Relaxed structures: Sr2SiO4

In Sr2SiO4, one O atom in 16 (site 3 of 4) was replaced by H or S. All runs used one cell of 28 atoms, in which the atoms and the lattice relaxed.

H substituting for O (site 3 of 4) in Sr2SiO4 (P21/c), 1 in 16, spin-polarized, relaxed in r2SCAN (VASP):
28
Lattice="5.7036 0.0539 -0.0345 0.0671 7.0889 -0.0034 0.4775 0.0013 9.7637" pbc="T T T"
H 1.965 3.596 0.333
O 3.935 5.858 0.651
Sr 1.415 6.036 0.741
Si 1.442 2.067 0.875
O 0.115 1.126 1.341
O 2.777 1.667 1.764
Sr 4.442 3.564 1.961
Sr 4.329 7.12 2.924
O 0.334 5.179 3.082
O 2.961 4.852 3.492
Sr 1.656 2.427 4.107
Si 1.585 5.536 4.074
O 1.714 0.042 4.233
O 4.797 2.297 4.186
O 1.334 4.818 5.542
O 4.434 7.076 5.524
Sr 4.485 4.68 5.6
Si 4.581 1.583 5.659
O 3.228 2.279 6.277
O 5.868 1.949 6.596
Sr 1.937 7.103 6.821
Sr 1.7 3.542 7.766
O 3.498 5.368 7.944
O 6.092 5.961 8.397
Sr 4.769 1.219 9.022
Si 4.761 5.166 8.962
O 2.178 1.381 9.117
O 5.206 3.612 9.164

H substituting for O (site 3 of 4) in Sr2SiO4 (P21/c), 1 in 16, spin-polarized, relaxed in PBEsol (VASP):
28
Lattice="5.6827 0.0526 -0.0271 0.0655 7.0546 -0.0012 0.4883 0.0041 9.7233" pbc="T T T"
H 1.983 3.596 0.324
O 3.899 5.839 0.666
Sr 1.402 6.009 0.733
Si 1.442 2.065 0.867
O 0.109 1.124 1.337
O 2.777 1.672 1.778
Sr 4.43 3.551 1.961
Sr 4.311 7.089 2.922
O 0.337 5.162 3.043
O 2.969 4.822 3.494
Sr 1.657 2.422 4.092
Si 1.58 5.512 4.06
O 1.714 0.06 4.228
O 4.81 2.294 4.166
O 1.31 4.786 5.53
O 4.41 7.025 5.499
Si 4.57 1.572 5.642
Sr 4.467 4.65 5.58
O 3.203 2.278 6.24
O 5.849 1.928 6.607
Sr 1.939 7.068 6.794
Sr 1.697 3.524 7.736
O 3.488 5.328 7.898
O 6.087 5.942 8.375
Si 4.748 5.137 8.936
Sr 4.766 1.21 9
O 2.205 1.366 9.071
O 5.216 3.582 9.153

S substituting for O (site 3 of 4) in Sr2SiO4 (P21/c), 1 in 16, relaxed in r2SCAN (VASP):
28
Lattice="5.6507 -0.0238 -0.0743 -0.0293 7.3824 0.0791 0.402 0.1064 9.9196" pbc="T T T"
Sr 1.533 6.305 0.572
Si 1.538 1.727 0.703
O 4.073 5.827 0.752
O 0.218 0.945 1.221
O 2.922 1.122 1.279
S 1.421 3.675 1.349
Sr 4.269 3.772 2.108
Sr 4.339 7.334 2.993
O 5.752 5.281 3.543
O 2.847 5.264 3.68
O 4.552 2.242 4.079
O 1.496 0.124 4.259
Sr 1.497 2.632 4.311
Si 1.464 5.873 4.316
Si 4.421 1.762 5.655
O 4.191 0.156 5.779
Sr 4.329 5.082 5.812
O 1.412 5.262 5.856
O 3.138 2.578 6.272
O 5.8 2.199 6.43
Sr 1.775 0.151 6.863
Sr 1.603 3.83 7.901
O 3.262 5.796 8.325
O 5.921 6.156 8.474
Sr 4.738 1.293 9.037
O 1.99 1.576 8.999
O 4.87 3.763 9.082
Si 4.634 5.378 9.139

S substituting for O (site 3 of 4) in Sr2SiO4 (P21/c), 1 in 16, relaxed in PBEsol (VASP):
28
Lattice="5.6345 -0.0273 -0.0598 -0.0339 7.3346 0.0744 0.4257 0.0998 9.8767" pbc="T T T"
Sr 1.532 6.276 0.545
Si 1.543 1.733 0.708
O 4.028 5.804 0.764
O 0.218 0.933 1.218
O 2.938 1.137 1.296
S 1.412 3.68 1.367
Sr 4.253 3.743 2.098
Sr 4.318 7.285 2.988
O 5.721 5.252 3.518
O 2.85 5.202 3.677
O 4.578 2.229 4.059
O 1.517 0.137 4.246
Sr 1.497 2.612 4.296
Si 1.457 5.832 4.294
Si 4.422 1.738 5.638
O 4.172 0.125 5.748
Sr 4.321 5.031 5.774
O 1.375 5.213 5.839
O 3.133 2.572 6.241
O 5.805 2.155 6.435
Sr 1.793 0.141 6.831
Sr 1.606 3.793 7.865
O 3.266 5.722 8.271
O 5.934 6.127 8.454
Sr 4.759 1.269 9.03
O 2.036 1.557 8.954
O 4.909 3.71 9.079
Si 4.642 5.329 9.11
